Relaxed structures: Ni3Al4

A uniaxial stress strained Ni3Al4 along [001]. Positive strain is tensile. The atoms and the rest of the lattice relaxed, so that the only stress is the imposed one.

Ni3Al4 (C2/m), -1% uniaxial strain along [001], relaxed in PBE (VASP):
{"group": "C2/m", "cell": {"a": 11.501, "b": 3.893, "c": 4.752, "beta": 107.73}, "sites": [["Al", "4i", 0.0836, 0.5, 0.2895], ["Al", "4i", 0.166, 0, 0.7909], ["Ni", "2a", 0, 0, 0], ["Ni", "4i", 0.2168, 0, 0.3255]]}

Ni3Al4 (C2/m), -0.5% uniaxial strain along [001], relaxed in PBE (VASP):
{"group": "C2/m", "cell": {"a": 11.455, "b": 3.888, "c": 4.776, "beta": 107.72}, "sites": [["Al", "4i", 0.0826, 0.5, 0.2909], ["Al", "4i", 0.1667, 0, 0.7924], ["Ni", "2a", 0, 0, 0], ["Ni", "4i", 0.2168, 0, 0.3261]]}

Ni3Al4 (C2/m), +0.5% uniaxial strain along [001], relaxed in PBE (VASP):
{"group": "C2/m", "cell": {"a": 11.355, "b": 3.88, "c": 4.824, "beta": 107.69}, "sites": [["Al", "4i", 0.0807, 0.5, 0.2928], ["Al", "4i", 0.1678, 0, 0.7947], ["Ni", "2a", 0, 0, 0], ["Ni", "4i", 0.2169, 0, 0.3272]]}

Ni3Al4 (C2/m), +1% uniaxial strain along [001], relaxed in PBE (VASP):
{"group": "C2/m", "cell": {"a": 11.303, "b": 3.877, "c": 4.848, "beta": 107.69}, "sites": [["Al", "4i", 0.0797, 0.5, 0.2935], ["Al", "4i", 0.1683, 0, 0.7955], ["Ni", "2a", 0, 0, 0], ["Ni", "4i", 0.2171, 0, 0.3277]]}

Ni3Al4 (C2/m), +1% uniaxial strain along [001], other dimensions held, relaxed in PBE (VASP):
{"group": "C2/m", "cell": {"a": 11.415, "b": 3.884, "c": 4.848, "beta": 107.87}, "sites": [["Al", "4i", 0.0814, 0.5, 0.2917], ["Al", "4i", 0.1679, 0, 0.7954], ["Ni", "2a", 0, 0, 0], ["Ni", "4i", 0.2169, 0, 0.3274]]}
